Relaxed structures: Sr5Pd2Ag

One point defect at a time was put into Sr5Pd2Ag: Sr vacancy (3-fold site); Ag-on-Pd antisite; Sr interstitial. The perfect cell has 32 atoms. Its lattice was held, and the atoms relaxed.

A neutral Sr vacancy (3-fold site) in Sr5Pd2Ag (Fmmm), 32-atom cell, relaxed in r2SCAN:
31
Lattice="4.1226 4.1226 -7.7742 4.1226 4.1226 7.7742 8.2453 -8.2453 0" pbc="T T T"
Sr 11.218 -1.15 -5.778
Sr 5.54 1.417 -5.679
Ag 12.392 -4.073 -4.029
Ag 8.295 0.024 -4.029
Sr 9.669 -2.699 -2.315
Sr 13.719 -1.576 -2.058
Sr 5.639 -1.285 -2.084
Sr 10.792 1.352 -2.058
Sr 2.838 1.516 -2.084
Sr 6.78 2.658 -1.823
Pd 9.13 -5.181 -0.325
Pd 7.186 -3.238 -0.325
Pd 11.525 -0.843 -0.084
Pd 13.472 1.104 -0.107
Pd 3.098 -1.025 -0.032
Pd 5.073 0.95 0.129
Pd 9.283 3.13 0.074
Pd 7.253 5.161 0.074
Sr 11.7 -3.808 0.646
Sr 8.56 -0.668 0.646
Sr 5.383 -1.431 2.134
Sr 13.908 -1.26 2.089
Sr 2.691 1.26 2.134
Sr 11.108 1.54 2.089
Sr 6.822 2.7 2.083
Ag 8.121 0.123 3.996
Ag 4.246 3.998 3.996
Sr 10.858 -1.51 5.234
Sr 5.474 1.351 5.67
Sr 12.379 -4.06 7.622
Sr 8.308 0.011 7.622

A neutral Sr vacancy (3-fold site) in Sr5Pd2Ag (Fmmm), 32-atom cell, relaxed in PBEsol (doubtful: it relaxed to a cell whose proportions differ from the given one's by over 8%):
31
Lattice="4.0729 4.0729 -7.5849 4.0729 4.0729 7.5849 8.1457 -8.1457 0" pbc="T T T"
Sr 11.077 -1.141 -5.621
Sr 5.463 1.39 -5.535
Ag 12.243 -4.03 -3.912
Ag 8.188 0.024 -3.912
Sr 9.552 -2.666 -2.251
Sr 13.564 -1.523 -2.022
Sr 5.545 -1.276 -2.047
Sr 10.695 1.345 -2.022
Sr 2.796 1.472 -2.047
Sr 6.699 2.627 -1.811
Pd 9.034 -5.127 -0.311
Pd 7.092 -3.185 -0.311
Pd 11.377 -0.841 -0.082
Pd 13.32 1.101 -0.086
Pd 3.05 -1.023 -0.033
Pd 5.025 0.952 0.122
Pd 9.164 3.061 0.075
Pd 7.134 5.091 0.075
Sr 11.636 -3.793 0.573
Sr 8.426 -0.583 0.573
Sr 5.326 -1.411 2.08
Sr 13.723 -1.246 2.053
Sr 2.662 1.253 2.08
Sr 10.973 1.505 2.053
Sr 6.742 2.669 2.05
Ag 8.028 0.122 3.899
Ag 4.195 3.955 3.899
Sr 10.741 -1.478 5.127
Sr 5.392 1.32 5.538
Sr 12.228 -4.018 7.454
Sr 8.2 0.01 7.454

A neutral Ag-on-Pd antisite in Sr5Pd2Ag (Fmmm), 32-atom cell, relaxed in r2SCAN:
{"group": "Amm2", "cell": {"a": 11.661, "b": 15.548, "c": 11.661}, "sites": [["Ag", "2b", 0.5, 0, 0.6319], ["Ag", "8f", 0.2494, 0.249, 0.5004], ["Pd", "2a", 0, 0, 0.1276], ["Pd", "2a", 0, 0, 0.3716], ["Pd", "2b", 0.5, 0, 0.8727], ["Pd", "4c", 0.1218, 0, 0.7499], ["Pd", "4c", 0.3782, 0, 0.2498], ["Sr", "4c", 0.2458, 0, 0.4985], ["Sr", "4c", 0.2498, 0, 0.9998], ["Sr", "4d", 0, 0.1363, 0.9194], ["Sr", "4d", 0, 0.1369, 0.5813], ["Sr", "4e", 0.5, 0.1369, 0.08], ["Sr", "4e", 0.5, 0.1383, 0.4136], ["Sr", "8f", 0.1685, 0.1354, 0.2491], ["Sr", "8f", 0.3268, 0.1394, 0.7534]]}

A neutral Ag-on-Pd antisite in Sr5Pd2Ag (Fmmm), 32-atom cell, relaxed in PBEsol (doubtful: it relaxed to a cell whose proportions differ from the given one's by over 8%):
{"group": "Amm2", "cell": {"a": 11.52, "b": 15.17, "c": 11.52}, "sites": [["Ag", "2b", 0.5, 0, 0.6305], ["Ag", "8f", 0.2496, 0.2489, 0.5005], ["Pd", "2a", 0, 0, 0.1266], ["Pd", "2a", 0, 0, 0.3726], ["Pd", "2b", 0.5, 0, 0.873], ["Pd", "4c", 0.1229, 0, 0.75], ["Pd", "4c", 0.3772, 0, 0.2497], ["Sr", "4c", 0.2462, 0, 0.4985], ["Sr", "4c", 0.2496, 0, 0.0001], ["Sr", "4d", 0, 0.1364, 0.9191], ["Sr", "4d", 0, 0.1369, 0.5818], ["Sr", "4e", 0.5, 0.1369, 0.0802], ["Sr", "4e", 0.5, 0.1384, 0.413], ["Sr", "8f", 0.1681, 0.1357, 0.2492], ["Sr", "8f", 0.3273, 0.1392, 0.7535]]}

A neutral Sr interstitial in Sr5Pd2Ag (Fmmm), 32-atom cell, relaxed in r2SCAN:
33
Lattice="4.1226 4.1226 -7.7742 4.1226 4.1226 7.7742 8.2453 -8.2453 0" pbc="T T T"
Sr 12.328 -3.965 -7.484
Sr 10.858 -1.209 -5.665
Sr 5.609 1.398 -5.673
Ag 12.285 -4.036 -3.948
Ag 8.281 0.117 -3.865
Sr 9.354 3.025 -3.137
Sr 5.475 -1.341 -2.312
Sr 9.704 -2.766 -2.167
Sr 11.479 0.9 -2.054
Sr 2.621 1.512 -2.062
Sr 13.948 -1.569 -2.007
Sr 6.292 2.802 -1.998
Pd 7.257 -3.123 -0.261
Sr 8.319 0.127 -0.325
Pd 9.252 3.127 -0.193
Pd 9.213 -5.079 0.037
Pd 3.055 -0.876 -0.015
Pd 5.01 1.079 -0.015
Pd 7.311 5.068 0.018
Pd 11.401 -1.102 0.113
Pd 13.481 0.978 0.113
Sr 12.221 -4.072 0.29
Sr 5.597 -1.463 1.489
Sr 10.983 1.396 2.034
Sr 9.465 -2.602 2.109
Sr 6.859 2.647 2.102
Sr 13.792 -1.413 2.196
Sr 2.747 1.386 2.24
Ag 12.292 -4.028 3.826
Ag 8.139 -0.024 3.91
Sr 11.023 -1.448 5.607
Sr 5.455 1.965 5.777
Sr 8.129 -0.062 7.449

A neutral Sr interstitial in Sr5Pd2Ag (Fmmm), 32-atom cell, relaxed in PBEsol (doubtful: it relaxed to a cell whose proportions differ from the given one's by over 8%):
33
Lattice="4.0729 4.0729 -7.5849 4.0729 4.0729 7.5849 8.1457 -8.1457 0" pbc="T T T"
Sr 12.181 -3.927 -7.301
Sr 10.733 -1.208 -5.546
Sr 5.543 1.374 -5.528
Ag 12.137 -3.993 -3.86
Ag 8.195 0.147 -3.764
Sr 9.167 3.062 -3.023
Sr 5.397 -1.313 -2.244
Sr 9.592 -2.735 -2.124
Sr 11.317 0.912 -2.072
Sr 13.766 -1.536 -1.961
Sr 2.59 1.493 -2.007
Sr 6.188 2.756 -1.943
Pd 7.174 -3.09 -0.272
Sr 8.222 0.126 -0.329
Pd 9.154 3.075 -0.134
Pd 9.117 -5.033 0.039
Pd 3.032 -0.88 0.012
Pd 4.964 1.052 0.012
Pd 7.224 5.005 0.004
Pd 11.26 -1.082 0.088
Pd 13.312 0.969 0.088
Sr 12.084 -4.024 0.284
Sr 5.565 -1.481 1.492
Sr 9.365 -2.577 2.039
Sr 10.854 1.376 1.989
Sr 13.624 -1.395 2.135
Sr 6.783 2.613 2.057
Sr 2.719 1.365 2.188
Ag 12.149 -3.98 3.725
Ag 8.009 -0.039 3.821
Sr 10.892 -1.436 5.461
Sr 5.401 1.969 5.642
Sr 8.031 -0.066 7.256
